MnNi3Te3Se (R3m)

MnNi3Te3Se was modelled from MnNi3Se4 (P-43m) by replacing 75% of the Se by Te in an ordered pattern.

Structure relaxed by PBEsol in our DFT code. Also run on that structure: the hybrid HSE06 (our DFT code) and MS1 (VASP). Relaxed separately: the machine-learned potential MACE-MPA-0.

Computing times, on virtual CPUs of a shared AMD EPYC server
Method | k-points | One run
PBEsol (our DFT code) | 8×8×8 | 96 s on 1 CPU
MS1 (VASP) | 8×8×8 | not given
r2SCAN (VASP) | 8×8×8 | not given
HSE06 (our DFT code) | 7×7×7 | 2.2 min on 8 CPUs
HSE06 (VASP) | 6×6×6 | not given
MACE-MPA-0 | n/a | under 1 s on 1 CPU
PBEsol+DMFT (w2dynamics) | 6×6×6 | not given
One run is the wall time to compute the 8-atom cell from scratch, at fixed geometry with those k-points, plus any analysis of its bands, orbitals and charges, which differs between methods. HSE06 (VASP) takes its exact exchange from every second k-point along each axis. DMFT's k-points and times are for primitive cells, which can have fewer atoms, and one run covers its bands and all the iterations of its loop.

The properties listed below are for a state with no moment on Mn or Ni. The formation energy's elemental references include antiferromagnetic fcc Mn. HSE06 tends to make a metal's bands too wide and its moments too large, so a GGA is often nearer to measurement. MS1 is a meta-GGA “made simple”, with one fitted parameter. The density of states is a broadened average over interpolated bands, and can be 20% or more from the value at the Fermi level itself.

Property | Method and value
Formation energy (eV/atom) | PBEsol gives −0.197, MACE-MPA-0 gives −0.226
Volume per atom (Å³) | PBEsol gives 20.77, MACE-MPA-0 gives 21.97
Bulk modulus (GPa) | MACE-MPA-0 gives 40
Density of states within 0.4 eV of E_F (states/eV per atom) | PBEsol gives 0.69, HSE06 gives 0.42, MS1 gives 0.61

It has no band gap in PBEsol. It has none in HSE06 either. Dynamical mean-field theory (PBEsol+DMFT in w2dynamics; U = 6 eV and J = 0.76 eV on Mn d; U = 8.5 eV and J = 0.93 eV on Ni d; a static U of 3 eV on Se p and 2 eV on Te p) describes the paramagnet at 600 K. Such results depend on U and J, and some true Mott insulators stay metals. The paramagnet is a Fermi liquid. It has a mass enhancement of 1.4 and no large unscreened d moment.

At 0 K, MACE-MPA-0 finds no imaginary vibration in a supercell of 64 atoms. Its PBEsol energy of mixing from MnNi3Se4 and MnNi3Te4 in the P-43m structure is −9 meV/atom.

data_MnNi3Te3Se
_symmetry_space_group_name_H-M 'R3m'
_symmetry_Int_Tables_number 160
_cell_length_a 7.762
_cell_length_b 7.762
_cell_length_c 9.555
_cell_angle_alpha 90
_cell_angle_beta 90
_cell_angle_gamma 120
loop_
_atom_site_label
_atom_site_fract_x
_atom_site_fract_y
_atom_site_fract_z
Mn1 0 0 0.5021
Ni1 0.5049 0.0097 0.0037
Te1 0.1594 0.3188 0.082
Se1 0 0 0.7408